Relaxed structures: Zr3Ti4As4

The amount of Ge in Zr3Ti4As4 was varied, by putting it in place of one As atom (8-fold site) in cells of 33, 22 and 11 atoms. In each cell the atoms and the lattice relaxed.

Zr3Ti4As4 (Immm), relaxed in r2SCAN+D3(BJ)-ATM+SOC:
{"group": "Immm", "cell": {"a": 3.587, "b": 7.672, "c": 14.072}, "sites": [["As", "4h", 0, 0.2067, 0.5], ["As", "4i", 0, 0, 0.2418], ["Ti", "8l", 0, 0.3081, 0.3275], ["Zr", "2a", 0, 0, 0], ["Zr", "4j", 0, 0.5, 0.11]]}

Zr3Ti4As4 (Immm), relaxed in HSE06:
{"group": "Immm", "cell": {"a": 3.582, "b": 7.649, "c": 14.079}, "sites": [["As", "4h", 0, 0.2059, 0.5], ["As", "4i", 0, 0, 0.2424], ["Ti", "8l", 0, 0.3088, 0.3273], ["Zr", "2a", 0, 0, 0], ["Zr", "4j", 0, 0.5, 0.1098]]}

Ge substituting for As (8-fold site) in Zr3Ti4As4 (Immm), 8.33% Ge, relaxed in r2SCAN:
{"group": "Imm2", "cell": {"a": 7.711, "b": 10.824, "c": 14.119}, "sites": [["As", "2b", 0, 0.5, 0.7559], ["As", "4c", 0.2063, 0.5, 0.4988], ["As", "4d", 0, 0.1654, 0.2428], ["As", "4d", 0, 0.1677, 0.7592], ["As", "8e", 0.2073, 0.1665, 0.5002], ["Ge", "2b", 0, 0.5, 0.2371], ["Ti", "4c", 0.1911, 0, 0.1719], ["Ti", "4c", 0.1918, 0, 0.8266], ["Ti", "8e", 0.1916, 0.3354, 0.8276], ["Ti", "8e", 0.1939, 0.3297, 0.1731], ["Zr", "2a", 0, 0, 0.3908], ["Zr", "2a", 0, 0, 0.6108], ["Zr", "2b", 0, 0.5, 0.0114], ["Zr", "4d", 0, 0.1665, 0.9983], ["Zr", "4d", 0, 0.3335, 0.6092], ["Zr", "4d", 0, 0.3338, 0.3885]]}

Ge substituting for As (8-fold site) in Zr3Ti4As4 (Immm), 8.33% Ge, relaxed in PBEsol:
{"group": "Imm2", "cell": {"a": 7.638, "b": 10.688, "c": 14.047}, "sites": [["As", "2a", 0, 0, 0.756], ["As", "4c", 0.2051, 0, 0.4988], ["As", "4d", 0, 0.3323, 0.759], ["As", "4d", 0, 0.3345, 0.2428], ["As", "8e", 0.2058, 0.3335, 0.5002], ["Ge", "2a", 0, 0, 0.2373], ["Ti", "4c", 0.1917, 0.5, 0.1715], ["Ti", "4c", 0.1921, 0.5, 0.827], ["Ti", "8e", 0.192, 0.1647, 0.828], ["Ti", "8e", 0.1945, 0.1704, 0.1726], ["Zr", "2a", 0, 0, 0.0104], ["Zr", "2b", 0, 0.5, 0.3903], ["Zr", "2b", 0, 0.5, 0.6113], ["Zr", "4d", 0, 0.1664, 0.3881], ["Zr", "4d", 0, 0.1665, 0.6097], ["Zr", "4d", 0, 0.3334, 0.9989]]}

Ge substituting for As (8-fold site) in Zr3Ti4As4 (Immm), 8.33% Ge, relaxed in r2SCAN+D3(BJ)-ATM+SOC:
{"group": "Imm2", "cell": {"a": 7.68, "b": 10.782, "c": 14.067}, "sites": [["As", "2b", 0, 0.5, 0.7564], ["As", "4c", 0.2061, 0.5, 0.4988], ["As", "4d", 0, 0.1655, 0.2423], ["As", "4d", 0, 0.1677, 0.7595], ["As", "8e", 0.2072, 0.1665, 0.5002], ["Ge", "2b", 0, 0.5, 0.2369], ["Ti", "4c", 0.1915, 0, 0.1718], ["Ti", "4c", 0.192, 0, 0.8267], ["Ti", "8e", 0.1919, 0.3353, 0.8276], ["Ti", "8e", 0.1942, 0.3298, 0.173], ["Zr", "2a", 0, 0, 0.3907], ["Zr", "2a", 0, 0, 0.611], ["Zr", "2b", 0, 0.5, 0.0106], ["Zr", "4d", 0, 0.1664, 0.9987], ["Zr", "4d", 0, 0.3335, 0.6094], ["Zr", "4d", 0, 0.3337, 0.3884]]}

Ge substituting for As (8-fold site) in Zr3Ti4As4 (Immm), 8.33% Ge, relaxed in HSE06:
{"group": "Imm2", "cell": {"a": 7.657, "b": 10.764, "c": 14.08}, "sites": [["As", "2a", 0, 0, 0.7556], ["As", "4c", 0.2054, 0, 0.4987], ["As", "4d", 0, 0.3321, 0.7592], ["As", "4d", 0, 0.3347, 0.2433], ["As", "8e", 0.2067, 0.3335, 0.5004], ["Ge", "2a", 0, 0, 0.2371], ["Ti", "4c", 0.1906, 0.5, 0.1719], ["Ti", "4c", 0.1912, 0.5, 0.8267], ["Ti", "8e", 0.1914, 0.1644, 0.8276], ["Ti", "8e", 0.1938, 0.1707, 0.1731], ["Zr", "2a", 0, 0, 0.011], ["Zr", "2b", 0, 0.5, 0.3911], ["Zr", "2b", 0, 0.5, 0.6111], ["Zr", "4d", 0, 0.1664, 0.3887], ["Zr", "4d", 0, 0.1665, 0.6092], ["Zr", "4d", 0, 0.3337, 0.9974]]}

Ge substituting for As (8-fold site) in Zr3Ti4As4 (Immm), 12.5% Ge, relaxed in r2SCAN:
22
Lattice="-7.2233 0 -0.0001 0 -7.7108 0 1.8059 3.8554 7.0605" pbc="T T T"
Zr 0.004 0 0.166
Zr -3.602 -3.855 1.55
Zr -0.011 -3.855 1.547
Ti -5.383 -6.222 2.434
Ti -1.839 -6.213 2.441
Ti -5.383 -1.489 2.434
Ti -1.839 -1.498 2.441
Ge -0.002 0 3.349
As -3.609 0 3.437
As -5.419 -3.855 3.623
As -1.805 -3.855 3.667
Ti -3.625 -2.379 4.626
Ti 0.013 -2.377 4.615
Ti -3.625 2.379 4.626
Ti 0.013 2.377 4.615
Zr -5.43 0 5.489
Zr -1.791 0 5.49
Zr -1.811 -3.855 7.019
As -3.615 -1.592 7.057
As 0.004 -1.603 7.052
As -3.615 1.592 7.057
As 0.004 1.603 7.052

Ge substituting for As (8-fold site) in Zr3Ti4As4 (Immm), 12.5% Ge, relaxed in PBEsol:
22
Lattice="-7.1311 0 -0.0001 0 -7.639 0 1.7828 3.8195 7.0259" pbc="T T T"
Zr 0.004 0 0.15
Zr -3.557 -3.82 1.549
Zr -0.01 -3.82 1.546
Ti -5.314 -6.159 2.415
Ti -1.816 -6.151 2.421
Ti -5.314 -1.48 2.415
Ti -1.816 -1.488 2.421
Ge -0.002 0 3.336
As -3.563 0 3.418
As -5.35 -3.82 3.606
As -1.782 -3.82 3.643
Ti -3.577 -2.354 4.609
Ti 0.012 -2.353 4.599
Ti -3.577 2.354 4.609
Ti 0.012 2.353 4.599
Zr -5.358 0 5.457
Zr -1.772 0 5.458
Zr -1.787 -3.82 7.008
As -3.569 -1.566 7.022
As 0.003 -1.576 7.016
As -3.569 1.566 7.022
As 0.003 1.576 7.016

Ge substituting for As (8-fold site) in Zr3Ti4As4 (Immm), 12.5% Ge, relaxed in r2SCAN+D3(BJ)-ATM+SOC:
22
Lattice="-7.1966 0 -0.0003 0 -7.6795 0 1.7994 3.8397 7.0346" pbc="T T T"
Zr 0.005 0 0.16
Zr -3.589 -3.84 1.547
Zr -0.011 -3.84 1.544
Ti -5.363 -6.194 2.424
Ti -1.831 -6.184 2.432
Ti -5.363 -1.485 2.424
Ti -1.831 -1.495 2.432
Ge -0.002 0 3.331
As -3.595 0 3.417
As -5.399 -3.84 3.615
As -1.798 -3.84 3.661
Ti -3.612 -2.367 4.61
Ti 0.014 -2.364 4.599
Ti -3.612 2.367 4.61
Ti 0.014 2.364 4.599
Zr -5.409 0 5.466
Zr -1.785 0 5.468
Zr -1.805 -3.84 6.996
As -3.602 -1.585 7.031
As 0.004 -1.596 7.026
As -3.602 1.585 7.031
As 0.004 1.596 7.026

Ge substituting for As (8-fold site) in Zr3Ti4As4 (Immm), 12.5% Ge, relaxed in HSE06:
22
Lattice="-7.1823 0 -0.0004 0 -7.6589 0 1.796 3.8294 7.0444" pbc="T T T"
As -5.391 -5.404 0
As -5.391 -2.255 0
Zr 0.007 0 0.169
Zr -3.578 -3.829 1.549
Zr -0.016 -3.829 1.547
Ti -5.343 -6.184 2.429
Ti -1.837 -6.17 2.439
Ti -5.343 -1.475 2.429
Ti -1.837 -1.489 2.439
Ge -0.003 0 3.336
As -3.586 0 3.449
As -5.389 -3.829 3.605
As -1.794 -3.829 3.671
Ti -3.61 -2.364 4.616
Ti 0.019 -2.361 4.605
Ti -3.61 2.364 4.616
Ti 0.019 2.361 4.605
Zr -5.399 0 5.484
Zr -1.779 0 5.485
Zr -1.804 -3.829 6.937
As 0.004 -1.59 7.038
As 0.004 1.59 7.038

Ge substituting for As (8-fold site) in Zr3Ti4As4 (Immm), 25% Ge, relaxed in r2SCAN:
11
Lattice="-3.6279 0 0 0 7.7259 0 1.814 -3.8629 -7.0419" pbc="T T T"
Zr -1.814 3.863 -6.866
Zr -1.814 0 -5.503
Ti 0 -2.343 -4.608
Ti 0 2.343 -4.608
Ge -1.814 3.863 -3.71
As 0 0 -3.402
Ti -1.814 1.48 -2.441
Ti -1.814 6.246 -2.441
Zr 0 3.863 -1.601
As -1.814 2.258 -0.016
As -1.814 5.468 -0.016

Ge substituting for As (8-fold site) in Zr3Ti4As4 (Immm), 25% Ge, relaxed in PBEsol:
11
Lattice="-3.5792 0 0 0 7.6564 0 1.7896 -3.8282 -7.0101" pbc="T T T"
Zr -1.79 3.828 -6.849
Zr -1.79 0 -5.47
Ti 0 -2.317 -4.595
Ti 0 2.317 -4.595
Ge -1.79 3.828 -3.687
As 0 0 -3.389
Ti -1.79 1.468 -2.421
Ti -1.79 6.188 -2.421
Zr 0 3.828 -1.594
As -1.79 2.254 -0.014
As -1.79 5.403 -0.014

Ge substituting for As (8-fold site) in Zr3Ti4As4 (Immm), 25% Ge, relaxed in r2SCAN+D3(BJ)-ATM+SOC:
11
Lattice="-3.6132 0 0 0 7.6946 0 1.8066 -3.8473 -7.0188" pbc="T T T"
Zr -1.807 3.847 -6.847
Zr -1.807 0 -5.482
Ti 0 -2.331 -4.594
Ti 0 2.331 -4.594
Ge -1.807 3.847 -3.703
As 0 0 -3.385
Ti -1.807 1.477 -2.431
Ti -1.807 6.218 -2.431
Zr 0 3.847 -1.597
As -1.807 2.25 -0.015
As -1.807 5.445 -0.015

Ge substituting for As (8-fold site) in Zr3Ti4As4 (Immm), 25% Ge, relaxed in HSE06:
11
Lattice="-3.6176 0 0 0 7.6781 0 1.8088 -3.8391 -7.0041" pbc="T T T"
Zr -1.809 3.839 -6.852
Zr -1.809 0 -5.463
Ti 0 -2.323 -4.58
Ti 0 2.323 -4.58
Ge -1.809 3.839 -3.703
As 0 0 -3.372
Ti -1.809 1.471 -2.427
Ti -1.809 6.207 -2.427
Zr 0 3.839 -1.594
As -1.809 2.251 -0.012
As -1.809 5.427 -0.012
